Relaxed structures: Y5PdCu4

Films of Y5PdCu4 with (110) faces were cut to different thicknesses. Each has the bulk's composition, and bare surfaces. The in-plane lattice was held at the bulk's, and all atoms relaxed.

Y5PdCu4 (P4/mmm), relaxed in PBEsol:
{"group": "P4/mmm", "cell": {"a": 3.445, "c": 17.044}, "sites": [["Cu", "2h", 0.5, 0.5, 0.0989], ["Cu", "2h", 0.5, 0.5, 0.2992], ["Pd", "1d", 0.5, 0.5, 0.5], ["Y", "1a", 0, 0, 0], ["Y", "2g", 0, 0, 0.1997], ["Y", "2g", 0, 0, 0.3987]]}

The (110) surface of Y5PdCu4 (P4/mmm), 4.9 Å film, relaxed in r2SCAN:
20
Lattice="17.1844 0 0 0 4.9317 0 0 0 15.4359" pbc="T T F"
Y 0 2.466 6.444
Y 3.474 2.466 6.446
Y 6.895 2.466 6.43
Y 10.289 2.466 6.43
Y 13.71 2.466 6.446
Cu 5.161 0 6.843
Pd 8.592 0 6.772
Cu 12.023 0 6.843
Cu 1.726 0 6.885
Cu 15.459 0 6.885
Cu 1.726 2.466 8.551
Cu 5.161 2.466 8.593
Cu 12.023 2.466 8.593
Cu 15.459 2.466 8.551
Pd 8.592 2.466 8.664
Y 0 0 8.992
Y 3.474 0 8.99
Y 6.895 0 9.006
Y 10.289 0 9.006
Y 13.71 0 8.99

The (110) surface of Y5PdCu4 (P4/mmm), 4.9 Å film, relaxed in PBEsol:
20
Lattice="17.0436 0 0 0 4.8718 0 0 0 15.4359" pbc="T T F"
Y 0 2.436 6.439
Y 3.443 2.436 6.442
Y 6.845 2.436 6.427
Y 10.198 2.436 6.427
Y 13.601 2.436 6.442
Pd 8.522 0 6.788
Cu 1.713 0 6.908
Cu 5.121 0 6.873
Cu 11.923 0 6.873
Cu 15.331 0 6.908
Cu 1.713 2.436 8.528
Cu 15.331 2.436 8.528
Cu 5.121 2.436 8.563
Pd 8.522 2.436 8.648
Cu 11.923 2.436 8.563
Y 0 0 8.997
Y 3.443 0 8.993
Y 6.845 0 9.009
Y 10.198 0 9.009
Y 13.601 0 8.993

The (110) surface of Y5PdCu4 (P4/mmm), 7.3 Å film, relaxed in r2SCAN:
30
Lattice="17.1844 0 0 0 4.9317 0 0 0 17.8717" pbc="T T F"
Y 0 2.466 6.513
Y 3.451 2.466 6.489
Y 6.867 2.466 6.457
Y 10.318 2.466 6.457
Y 13.733 2.466 6.489
Cu 1.719 0 6.71
Cu 5.146 0 6.69
Pd 8.592 0 6.695
Cu 12.038 0 6.69
Cu 15.466 0 6.71
Y 0 0 8.936
Y 3.446 0 8.936
Y 6.858 0 8.936
Y 10.326 0 8.936
Y 13.738 0 8.936
Cu 1.714 2.466 8.936
Cu 5.152 2.466 8.936
Pd 8.592 2.466 8.936
Cu 12.032 2.466 8.936
Cu 15.471 2.466 8.936
Cu 1.719 0 11.162
Cu 5.146 0 11.182
Pd 8.592 0 11.177
Cu 12.038 0 11.182
Cu 15.466 0 11.162
Y 0 2.466 11.359
Y 3.451 2.466 11.383
Y 6.867 2.466 11.415
Y 10.318 2.466 11.415
Y 13.733 2.466 11.383

The (110) surface of Y5PdCu4 (P4/mmm), 7.3 Å film, relaxed in PBEsol:
30
Lattice="17.0436 0 0 0 4.8718 0 0 0 17.8717" pbc="T T F"
Y 0 2.436 6.528
Y 3.422 2.436 6.508
Y 6.816 2.436 6.477
Y 10.228 2.436 6.477
Y 13.621 2.436 6.508
Cu 1.706 0 6.735
Cu 5.102 0 6.718
Pd 8.522 0 6.718
Cu 11.941 0 6.718
Cu 15.338 0 6.735
Y 0 0 8.936
Y 3.414 0 8.936
Y 6.799 0 8.936
Y 10.245 0 8.936
Y 13.629 0 8.936
Cu 1.692 2.436 8.936
Cu 5.114 2.436 8.936
Pd 8.522 2.436 8.936
Cu 11.93 2.436 8.936
Cu 15.352 2.436 8.936
Cu 1.706 0 11.137
Cu 15.338 0 11.137
Cu 5.102 0 11.153
Pd 8.522 0 11.154
Cu 11.941 0 11.153
Y 0 2.436 11.344
Y 3.422 2.436 11.364
Y 6.816 2.436 11.395
Y 10.228 2.436 11.395
Y 13.621 2.436 11.364

The (110) surface of Y5PdCu4 (P4/mmm), 9.7 Å film, relaxed in r2SCAN:
40
Lattice="17.1844 0 0 0 4.9317 0 0 0 20.3076" pbc="T T F"
Y 0 2.466 6.406
Y 3.437 2.466 6.42
Y 6.885 2.466 6.357
Y 10.3 2.466 6.357
Y 13.747 2.466 6.42
Pd 8.592 0 6.694
Cu 1.723 0 6.777
Cu 5.138 0 6.757
Cu 12.047 0 6.757
Cu 15.461 0 6.777
Cu 5.177 2.466 8.64
Cu 12.007 2.466 8.64
Cu 1.703 2.466 8.663
Pd 8.592 2.466 8.707
Cu 15.482 2.466 8.663
Y 0 0 8.984
Y 3.439 0 8.992
Y 6.868 0 8.958
Y 10.316 0 8.958
Y 13.745 0 8.992
Y 0 2.466 11.323
Y 3.439 2.466 11.316
Y 6.868 2.466 11.35
Y 10.316 2.466 11.35
Y 13.745 2.466 11.316
Cu 1.703 0 11.645
Pd 8.592 0 11.601
Cu 15.482 0 11.645
Cu 5.177 0 11.667
Cu 12.007 0 11.667
Cu 1.723 2.466 13.531
Cu 15.461 2.466 13.531
Cu 5.138 2.466 13.55
Pd 8.592 2.466 13.614
Cu 12.047 2.466 13.55
Y 0 0 13.901
Y 3.437 0 13.888
Y 13.747 0 13.888
Y 6.885 0 13.951
Y 10.3 0 13.951

The (110) surface of Y5PdCu4 (P4/mmm), 9.7 Å film, relaxed in PBEsol:
40
Lattice="17.0436 0 0 0 4.8718 0 0 0 20.3076" pbc="T T F"
Y 0 2.436 6.449
Y 6.831 2.436 6.379
Y 10.213 2.436 6.379
Y 3.412 2.436 6.459
Y 13.632 2.436 6.459
Pd 8.522 0 6.725
Cu 1.709 0 6.822
Cu 5.1 0 6.802
Cu 11.943 0 6.802
Cu 15.335 0 6.822
Cu 1.69 2.436 8.687
Cu 5.144 2.436 8.655
Pd 8.522 2.436 8.697
Cu 11.899 2.436 8.655
Cu 15.353 2.436 8.687
Y 0 0 9.008
Y 3.416 0 9.01
Y 6.82 0 8.976
Y 10.223 0 8.976
Y 13.628 0 9.01
Y 0 2.436 11.3
Y 3.416 2.436 11.297
Y 6.82 2.436 11.332
Y 10.223 2.436 11.332
Y 13.628 2.436 11.297
Cu 1.69 0 11.621
Pd 8.522 0 11.61
Cu 15.353 0 11.621
Cu 5.144 0 11.653
Cu 11.899 0 11.653
Cu 1.709 2.436 13.485
Cu 5.1 2.436 13.505
Cu 11.943 2.436 13.505
Cu 15.335 2.436 13.485
Pd 8.522 2.436 13.583
Y 3.412 0 13.848
Y 13.632 0 13.848
Y 0 0 13.859
Y 6.831 0 13.929
Y 10.213 0 13.929
